Computed properties of HfTiTa2Si8 (Pm)

The starting structure is that of TiSi2 (Cmcm), with 1/2 of the Ti replaced by Ta and 1/4 of the Ti replaced by Hf in one ordered arrangement.

r2SCAN: meta-GGA DFT (VASP), gave the structure
PET-OMAD-S: machine-learned potential, relaxed for itself

Computing times, on virtual CPUs of a shared server
Method | k-points | One run
r2SCAN (VASP) | 4×8×4 | not given
r2SCAN (GPAW) | 4×8×4 | 2.7 min on 8 CPUs
LAK (VASP) | 4×8×4 | not given
PET-OMAD-S | n/a | under 1 s on 1 CPU
One run is the wall time to compute the 12-atom cell from scratch, at fixed geometry with those k-points, plus any analysis of its bands, orbitals and charges, which differs between methods.

The density of states is a broadened average over interpolated bands, and can be 20% or more from the value at the Fermi level itself.

The crystal is monoclinic (Pm). Its primitive cell in POSCAR format:
HfTiTa2Si8
1.0
7.1361 0 0.0008
0 3.5843 0
-1.7802 0 7.041
Si Ti Hf Ta
8 1 1 2
Direct
0.7691 0.5 0.1059
0.7116 0 0.8796
0.6247 0.5 0.5048
0.8753 0 0.5042
0.2846 0.5 0.1057
0.2273 0 0.8798
0.1287 0.5 0.5074
0.3772 0 0.5068
0.4464 0.5 0.7862
0.0533 0 0.2107
0.9454 0.5 0.788
0.5563 0 0.221

Formation energy (eV/atom): r2SCAN gives −0.392, PET-OMAD-S gives −0.535
Volume per atom (Å³): r2SCAN gives 15.01, PET-OMAD-S gives 14.72
Bulk modulus (GPa): PET-OMAD-S gives 148
Density of states within 0.4 eV of E_F (states/eV per atom): r2SCAN gives 0.38

It has no band gap in r2SCAN, and the states at the Fermi level are mainly Ta d, Ti d and Si p.

At 0 K, PET-OMAD-S finds no imaginary vibration in a supercell of 24 atoms.